Relaxed structures: IrCoSi2

A uniaxial stress strained IrCoSi2 along [001]. Positive strain is tensile. The atoms and the rest of the lattice relaxed, so that the only stress is the imposed one.

IrCoSi2 (P21), -2.4% uniaxial strain along [001], relaxed in PBE (VASP):
{"group": "P2_1", "cell": {"a": 4.514, "b": 4.669, "c": 4.649, "beta": 90.19}, "sites": [["Co", "2a", 0.3474, 0.6544, 0.5894], ["Ir", "2a", 0.1538, 0.3516, 0.106], ["Si", "2a", 0.1731, 0.1525, 0.5877], ["Si", "2a", 0.3517, 0.8415, 0.1101]]}

IrCoSi2 (P21), -1.2% uniaxial strain along [001], relaxed in PBE (VASP):
{"group": "P2_1", "cell": {"a": 4.57, "b": 4.651, "c": 4.623, "beta": 90.06}, "sites": [["Co", "2a", 0.3483, 0.6553, 0.5911], ["Ir", "2a", 0.1545, 0.3515, 0.1059], ["Si", "2a", 0.175, 0.1516, 0.5884], ["Si", "2a", 0.3515, 0.8417, 0.1083]]}

IrCoSi2 (P21), +1.2% uniaxial strain along [001], relaxed in PBE (VASP):
{"group": "P2_1", "cell": {"a": 4.578, "b": 4.613, "c": 4.681, "beta": 90.28}, "sites": [["Co", "2a", 0.4047, 0.1564, 0.3513], ["Ir", "2a", 0.1068, 0.3515, 0.8448], ["Si", "2a", 0.1056, 0.8421, 0.6488], ["Si", "2a", 0.4091, 0.6501, 0.1799]]}

IrCoSi2 (P21), +2.4% uniaxial strain along [001], relaxed in PBE (VASP):
{"group": "P2_1", "cell": {"a": 4.561, "b": 4.595, "c": 4.736, "beta": 90.48}, "sites": [["Co", "2a", 0.4019, 0.156, 0.3541], ["Ir", "2a", 0.1084, 0.3522, 0.8453], ["Si", "2a", 0.1049, 0.8423, 0.6489], ["Si", "2a", 0.4072, 0.6495, 0.1829]]}

IrCoSi2 (P21), +2.4% uniaxial strain along [001], other dimensions held, relaxed in PBE (VASP):
{"group": "P2_1", "cell": {"a": 4.599, "b": 4.633, "c": 4.736, "beta": 90.1}, "sites": [["Co", "2a", 0.4029, 0.1558, 0.3542], ["Ir", "2a", 0.1084, 0.3523, 0.8452], ["Si", "2a", 0.1044, 0.8418, 0.649], ["Si", "2a", 0.4079, 0.6501, 0.1817]]}
